Cubic NaLi3Ti4Ir4Sn4 from first principles

NaLi3Ti4Ir4Sn4 was built from LiZrRhSn (F-43m) by replacing Zr by Ti, then replacing Rh by Ir, then replacing 25% of the Li by Na in an ordered pattern.

Method
Structure relaxed by HSE06 in the program VASP. Relaxed separately: r2SCAN (VASP) and the machine-learned potential MACE-MPA-0.

Computing times, on virtual CPUs of a shared Intel Xeon server
Method | k-points | One run
HSE06 (VASP) | 2×2×2 | 7.6 min on 16 CPUs
r2SCAN (VASP) | 4×4×4 | 3.7 min on 2 CPUs
SCAN+rVV10 (VASP) | 4×4×4 | 10 min on 1 CPU
MACE-MPA-0 | n/a | 1 s on 1 CPU
One run is the wall time to compute the 16-atom cell from scratch, at fixed geometry with those k-points, plus any analysis of its bands, orbitals and charges, which differs between methods. Semilocal runs correct the energies, forces and stresses of HSE06 (VASP) for a coarse k-mesh, and a single run's time leaves them out.

Spin-orbit coupling is left out of the properties listed below, though the crystal holds Ir. Optical values are for the mean permittivity over polarisations, from direct transitions, broadened by 0.1 eV or more, and lack excitons, local fields and phonons. They have a k-mesh of their own (6×6×6), which can leave them a few per cent off. For HSE06 they come from its own bands, often on a coarser mesh. The onset of absorption is not the band gap. In tests on known crystals, it was typically 23% too low in PBEsol and 8% too low in r2SCAN, but 9% too high with the hybrid HSE06. The HSE06 k-mesh is coarse, which can put its gap about 0.1 eV off.

Structure
The crystal is cubic (P-43m). Its primitive cell in fractional coordinates:
a, b, c = 6.293, 6.293, 6.293 Å; α, β, γ = 90°, 90°, 90°
Na 0 0 0
Li 0 0.5 0.5
Li 0.5 0 0.5
Li 0.5 0.5 0
Ti 0.2519 0.7481 0.7481
Ti 0.2519 0.2519 0.2519
Ti 0.7481 0.7481 0.2519
Ti 0.7481 0.2519 0.7481
Ir 0.5 0.5 0.5
Ir 0.5 0 0
Ir 0 0.5 0
Ir 0 0 0.5
Sn 0.7468 0.2532 0.2532
Sn 0.7468 0.7468 0.7468
Sn 0.2532 0.2532 0.7468
Sn 0.2532 0.7468 0.2532

Properties
Property | HSE06 | r2SCAN | MACE-MPA-0
Band gap (eV) | 1.80 | 1.21 | n/a
Formation energy (eV/atom) | −0.740 | −0.687 | −0.549
Volume per atom (Å³) | 15.57 | 15.78 | 15.95
Onset of strong absorption (10 per μm), in eV | 2.21 | 1.71 | n/a

In HSE06 the gap is indirect; the valence edge is mainly Ti d and Ir d; the conduction edge is mainly Ti d.

Stability
At 0 K, PBEsol in the program VASP finds no imaginary vibration at the zone centre. Its HSE06 energy of mixing from LiTiIrSn and NaTiIrSn in the F-43m structure is +7 meV/atom.